Cubic CoGe2TeO6 from first principles

This crystal was modelled from MgPb2TeO6 (Fm-3m) by replacing Mg by Co, then replacing Pb by Ge.

Method
Structure relaxed by PBE in the program Quantum ESPRESSO. Also run on that structure: revTPSS (VASP). Relaxed separately: the machine-learned potential PET-OMat-S.

Computing times, on virtual CPUs of a shared server
Method | k-points | One run
PBE (Quantum ESPRESSO) | 7×7×7 | 3.2 min on 8 CPUs
revTPSS (VASP) | 7×7×7 | not given
PET-OMat-S | n/a | under 1 s on 1 CPU
One run is the wall time to compute the 10-atom cell from scratch, at fixed geometry with those k-points, plus any analysis of its bands, orbitals and charges, which differs between methods.

A machine-learned potential finds that this structure, once disturbed, distorts and gains at least 231 meV per atom. The density of states is a broadened average over interpolated bands, and can be 20% or more from the value at the Fermi level itself. PBE often misses the gap of magnetic compounds like this one. The spins were started parallel, and another order may lie lower.

Structure
{"space_group": "Fm-3m (No. 225)", "abc_angstrom": [7.896, 7.896, 7.896], "angles": [90, 90, 90], "sites": [["O", "24e", 0, 0, 0.2516], ["Co", "4a", 0, 0, 0], ["Te", "4b", 0, 0, 0.5], ["Ge", "8c", 0.25, 0.25, 0.25]]}

Properties
Property | Method and value
Formation energy (eV/atom) | PBE gives −0.544
Spin moment per atom (μB) | PBE gives 0.30, revTPSS gives 0.30
Volume per atom (Å³) | PBE gives 12.31, PET-OMat-S gives 12.34
Density of states at E_F (states/eV per atom) | PBE gives 0.64, revTPSS gives 0.58

It has no band gap in PBE, and the states at the Fermi level are mainly Co d. In GPAW, PBE gives a formation energy of −0.621 eV/atom.

Stability
At 0 K, PET-OMat-S finds it unstable, with imaginary vibration at the zone centre (down to 252i cm⁻¹).